Relaxed structures: Au4In3Sn3Sb2

One point defect at a time was put into Au4In3Sn3Sb2: Sb vacancy (site 2 of 2); Au vacancy (next to 5 In and 3 Sb); Sn-on-Au antisite (next to 5 In and 3 Sb). The perfect cell has 36 atoms. Its lattice was held, and the atoms relaxed.

Au4In3Sn3Sb2 (Cm), relaxed in PBEsol:
{"group": "Cm", "cell": {"a": 8.132, "b": 4.695, "c": 15.655, "beta": 99.97}, "sites": [["Au", "2a", 0.0003, 0, 0.9983], ["Au", "2a", 0.2495, 0, 0.7492], ["Au", "2a", 0.2518, 0.5, 0.2536], ["Au", "2a", 0.4977, 0, 0.4976], ["In", "2a", 0.0617, 0.5, 0.6868], ["In", "2a", 0.3101, 0.5, 0.4341], ["In", "2a", 0.4391, 0, 0.3152], ["Sb", "2a", 0.1872, 0, 0.5629], ["Sb", "2a", 0.1893, 0.5, 0.065], ["Sn", "2a", 0.0643, 0, 0.1924], ["Sn", "2a", 0.3121, 0, 0.935], ["Sn", "2a", 0.4369, 0.5, 0.8099]]}

A neutral Sb vacancy (site 2 of 2) in Au4In3Sn3Sb2 (Cm), 36-atom cell, relaxed in PBEsol:
35
Lattice="-7.0426 -4.066 0 -7.0426 4.066 0 2.3475 -1.3553 -15.4186" pbc="T T T"
Sb -7.043 -4.06 -14.429
Sb -9.395 -0.003 -14.429
Sn -6.922 -1.282 -12.597
Sn -2.47 -1.285 -12.575
Sn -4.698 2.569 -12.597
Au -7.042 -4.062 -11.597
Au -9.393 -0.002 -11.597
Au -4.702 0.004 -11.47
In -4.696 -2.762 -10.62
In -9.346 -2.684 -10.62
In -7.095 1.386 -10.637
In -7.036 -4.066 -8.772
In -9.386 -0.006 -8.772
In -4.697 0.001 -8.688
Au -9.374 -2.714 -7.764
Au -4.684 -2.723 -7.764
Au -7.058 1.364 -7.786
Sb -7.039 -1.353 -6.722
Sb -2.336 -1.362 -6.721
Sb -4.696 2.706 -6.722
In -4.691 -2.708 -4.818
In -7.034 1.35 -4.811
In -2.348 1.35 -4.818
Au -2.302 -1.382 -3.776
Au -7.037 -1.31 -3.762
Au -4.732 2.684 -3.762
Sn -7.039 -3.99 -2.883
Sn -9.455 -0.041 -2.883
Sn -4.625 -0.041 -2.858
Sn -7.047 -1.116 -0.865
Sn -9.198 2.6 -0.884
Sn -4.905 2.595 -0.865
Au -7.053 -3.921 -0.048
Au -9.521 -0.063 -0.048
Au -4.573 -0.07 -0.017

A neutral Sb vacancy (site 2 of 2) in Au4In3Sn3Sb2 (Cm), 36-atom cell, relaxed in r2SCAN:
35
Lattice="-7.1093 -4.1045 0 -7.1093 4.1045 0 2.3697 -1.3682 -15.4432" pbc="T T T"
Sb -7.107 -4.096 -14.461
Sb -9.485 -0.006 -14.461
Sn -6.991 -1.293 -12.612
Sn -2.493 -1.297 -12.587
Sn -4.745 2.596 -12.612
Au -7.112 -4.1 -11.612
Au -9.484 0 -11.612
Au -4.748 0.005 -11.492
In -4.743 -2.789 -10.655
In -9.435 -2.707 -10.655
In -7.164 1.4 -10.674
In -7.103 -4.105 -8.785
In -9.475 -0.005 -8.785
In -4.743 0.002 -8.703
Au -4.729 -2.752 -7.798
Au -9.46 -2.738 -7.798
Au -7.128 1.379 -7.821
Sb -7.102 -1.364 -6.732
Sb -2.361 -1.373 -6.734
Sb -4.739 2.728 -6.732
In -4.733 -2.734 -4.817
In -7.098 1.362 -4.804
In -2.369 1.361 -4.817
Au -2.318 -1.398 -3.759
Au -7.1 -1.32 -3.739
Au -4.777 2.704 -3.739
Sn -7.103 -4.027 -2.895
Sn -9.543 -0.044 -2.895
Sn -4.663 -0.044 -2.861
Sn -7.113 -1.12 -0.851
Sn -9.285 2.624 -0.874
Sn -4.956 2.616 -0.851
Au -7.122 -3.96 -0.06
Au -9.611 -0.062 -0.06
Au -4.617 -0.071 -0.017

A neutral Au vacancy (next to 5 In and 3 Sb) in Au4In3Sn3Sb2 (Cm), 36-atom cell, relaxed in PBEsol:
35
Lattice="-7.0426 -4.066 0 -7.0426 4.066 0 2.3475 -1.3553 -15.4186" pbc="T T T"
Sb -9.385 -0.002 -14.404
Sb -4.691 -0.004 -14.404
Sb 0.016 -0.009 -14.405
Sn -7.07 -1.358 -12.407
Sn -2.359 -1.331 -12.407
Sn -4.695 2.711 -12.406
Au -9.399 0.019 -11.472
Au -4.716 -0.002 -11.472
Au -0.005 0.003 -11.476
In -4.703 -2.71 -10.522
In -7.047 1.362 -10.522
In -2.36 1.362 -10.352
In -9.401 -0.102 -8.643
In -4.613 0.061 -8.643
In -0.119 0.069 -8.648
Au -4.717 -2.713 -7.738
Au -7.052 1.376 -7.738
Sb -7.138 -1.401 -6.805
Sb -2.356 -1.25 -6.805
Sb -4.582 2.645 -6.805
In -2.332 1.347 -5.027
In -4.692 -2.72 -4.89
In -7.033 1.358 -4.89
Au -7.019 -1.352 -3.901
Au -2.338 -1.377 -3.901
Au -4.684 2.704 -3.9
Sn -9.374 -0.028 -2.968
Sn -4.662 0 -2.968
Sn 0.002 -0.001 -2.974
Sn -7.036 -1.353 -1.018
Sn -2.346 -1.362 -1.018
Sn -4.697 2.712 -1.02
Au -9.38 0.001 -0.036
Au -4.691 -0.01 -0.036
Au 0 0 -0.046

A neutral Au vacancy (next to 5 In and 3 Sb) in Au4In3Sn3Sb2 (Cm), 36-atom cell, relaxed in r2SCAN:
35
Lattice="-7.1093 -4.1045 0 -7.1093 4.1045 0 2.3697 -1.3682 -15.4432" pbc="T T T"
Sb -9.469 -0.005 -14.431
Sb -4.73 -0.007 -14.431
Sb 0.02 -0.012 -14.431
Sn -7.138 -1.367 -12.413
Sn -2.385 -1.343 -12.413
Sn -4.747 2.741 -12.413
Au -9.492 0.025 -11.478
Au -4.768 -0.001 -11.478
Au -0.008 0.004 -11.479
In -4.751 -2.734 -10.547
In -7.117 1.377 -10.547
In -2.388 1.379 -10.375
In -9.499 -0.111 -8.644
In -4.653 0.073 -8.644
In -0.138 0.079 -8.648
Au -4.768 -2.73 -7.765
Au -7.129 1.39 -7.765
Sb -7.207 -1.413 -6.816
Sb -2.38 -1.261 -6.816
Sb -4.63 2.673 -6.817
In -2.35 1.357 -5.039
In -4.73 -2.749 -4.892
In -7.094 1.366 -4.892
Au -7.076 -1.368 -3.887
Au -2.353 -1.397 -3.887
Au -4.721 2.726 -3.887
Sn -9.456 -0.033 -2.988
Sn -4.7 -0.003 -2.988
Sn 0.009 -0.005 -2.999
Sn -7.101 -1.367 -1.011
Sn -2.366 -1.376 -1.011
Sn -4.74 2.737 -1.013
Au -9.462 0.003 -0.066
Au -4.734 -0.016 -0.066
Au 0 0 -0.082

A neutral Sn-on-Au antisite (next to 5 In and 3 Sb) in Au4In3Sn3Sb2 (Cm), 36-atom cell, relaxed in PBEsol:
36
Lattice="-7.0426 -4.066 0 -7.0426 4.066 0 2.3475 -1.3553 -15.4186" pbc="T T T"
Sb -9.384 -0.005 -14.44
Sb -4.687 -0.003 -14.44
Sb -0.001 0.001 -14.435
Sn -7.027 -1.353 -12.492
Sn -2.342 -1.37 -12.492
Sn -4.707 2.718 -12.491
Au -9.385 0.003 -11.551
Au -4.695 -0.005 -11.551
Au 0.009 -0.005 -11.541
In -2.346 1.355 -10.705
In -4.693 -2.71 -10.6
In -7.042 1.353 -10.6
In 0.093 -0.054 -8.784
In -4.789 -0.049 -8.79
In -9.395 0.106 -8.79
Au -4.694 -2.699 -7.757
Au -7.052 1.349 -7.757
Sn -2.357 1.361 -7.694
Sb -2.346 -1.492 -6.67
Sb -6.923 -1.288 -6.67
Sb -4.831 2.789 -6.674
In -4.699 -2.708 -4.78
In -7.047 1.357 -4.78
In -2.353 1.358 -4.664
Au -2.354 -1.374 -3.84
Au -7.03 -1.34 -3.84
Au -4.722 2.726 -3.845
Sn -9.396 -0.001 -2.907
Sn -4.698 0.005 -2.907
Sn -0.01 0.006 -2.902
Sn -7.031 -1.361 -0.988
Sn -2.337 -1.362 -0.988
Sn -4.69 2.708 -0.992
Au -9.376 -0.005 -0.019
Au -4.684 -0.009 -0.019
Au 0.002 -0.001 -0.011

A neutral Sn-on-Au antisite (next to 5 In and 3 Sb) in Au4In3Sn3Sb2 (Cm), 36-atom cell, relaxed in r2SCAN:
36
Lattice="-7.1093 -4.1045 0 -7.1093 4.1045 0 2.3697 -1.3682 -15.4432" pbc="T T T"
Sb -9.471 -0.006 -14.469
Sb -4.73 -0.003 -14.469
Sb -0.005 0.003 -14.465
Sn -7.087 -1.368 -12.498
Sn -2.359 -1.388 -12.498
Sn -4.747 2.741 -12.499
Au -9.472 -0.001 -11.561
Au -4.735 -0.006 -11.561
Au 0.017 -0.01 -11.55
In -2.363 1.364 -10.711
In -4.734 -2.737 -10.636
In -7.106 1.364 -10.636
In -4.818 -0.039 -8.794
In 0.074 -0.043 -8.786
In -9.485 0.088 -8.794
Au -4.736 -2.722 -7.805
Au -7.12 1.357 -7.805
Sn -2.386 1.378 -7.647
Sb -2.363 -1.544 -6.686
Sb -6.954 -1.286 -6.686
Sb -4.916 2.838 -6.694
In -4.745 -2.73 -4.786
In -7.118 1.37 -4.786
In -2.379 1.374 -4.644
Au -2.38 -1.392 -3.836
Au -7.094 -1.348 -3.836
Au -4.781 2.76 -3.848
Sn -9.491 -0.004 -2.93
Sn -4.742 0.012 -2.93
Sn -0.017 0.01 -2.921
Sn -7.092 -1.371 -0.978
Sn -2.359 -1.382 -0.978
Sn -4.741 2.737 -0.987
Au -9.461 -0.01 -0.04
Au -4.722 -0.01 -0.04
Au -0.007 0.004 -0.025
